MnPt3Sb8 (R-3)

The starting structure is a calculated one, made by putting other elements into a structure from the Materials Project or the Crystallography Open Database and relaxing it with the learned potential PET-OMat.

How was it computed?
Structure relaxed by PBEsol in our DFT code. Also run on that structure: the hybrid HSE06 (our DFT code). Relaxed separately: the machine-learned potential MACE-MPA-0.

Computing times, on virtual CPUs of a shared AMD EPYC server
Method | k-points | One run
PBEsol (our DFT code) | 5×5×5 | 76 s on 1 CPU
r2SCAN (VASP) | 5×5×5 | not given
HSE06 (our DFT code) | 5×5×5 | 97 s on 16 CPUs
MACE-MPA-0 | n/a | under 1 s on 1 CPU
PBEsol+DMFT (w2dynamics) | 6×6×6 | not given
One run is the wall time to compute the 12-atom cell from scratch, at fixed geometry with those k-points, plus any analysis of its bands, orbitals and charges, which differs between methods. DMFT's k-points and times are for primitive cells, which can have fewer atoms, and one run covers its bands and all the iterations of its loop.

The formation energy's elemental references include antiferromagnetic fcc Mn. HSE06 tends to make a metal's bands too wide and its moments too large, so a GGA is often nearer to measurement. Bulk MnPt3Sb8 was computed with parallel spins. At its relaxed geometry under PBEsol, the lower of two antiparallel starts ends about 35 meV per magnetic atom lower, so the moment, gap and stability given are not the ground state's.

What does the calculation predict?
Formation energy (eV/atom): PBEsol gives −0.339, MACE-MPA-0 gives −0.355
Spin moment per atom (μB): PBEsol gives 0.23, HSE06 gives 0.25
Volume per atom (Å³): PBEsol gives 22.38, MACE-MPA-0 gives 23.09
Bulk modulus (GPa): PBEsol gives 101, MACE-MPA-0 gives 67

It has no band gap in PBEsol, and the states at the Fermi level are mainly Sb p and Mn d. It has none in HSE06 either. Dynamical mean-field theory (PBEsol+DMFT in w2dynamics; U = 6 eV and J = 0.76 eV on Mn d; a static U of 2 eV on Sb p) describes the paramagnet at 600 K. Such results depend on U and J, and some true Mott insulators stay metals. The paramagnet is a metal whose carriers scatter strongly off the large moments of Mn, so no mass enhancement is given. It has unscreened d moments of up to 2.9 μB.

What is known of its stability?
At 0 K, PBEsol finds no imaginary vibration at the zone centre.

Where are the atoms?
The crystal is trigonal (R-3). Its primitive cell in extended XYZ format, in Å:
12
Lattice="4.5716 2.6394 3.7088 -4.5716 2.6394 3.7088 0 -5.2788 3.7088" pbc="T T T"
Mn 0 0 0
Sb 0 0 4.155
Sb 0 0 6.972
Sb -1.122 -3.313 5.069
Sb 1.122 3.313 6.057
Sb 3.43 0.685 5.069
Sb -3.43 -0.685 6.057
Sb -2.308 2.628 5.069
Sb 2.308 -2.628 6.057
Pt 0 2.639 3.709
Pt -2.286 -1.32 3.709
Pt 2.286 -1.32 3.709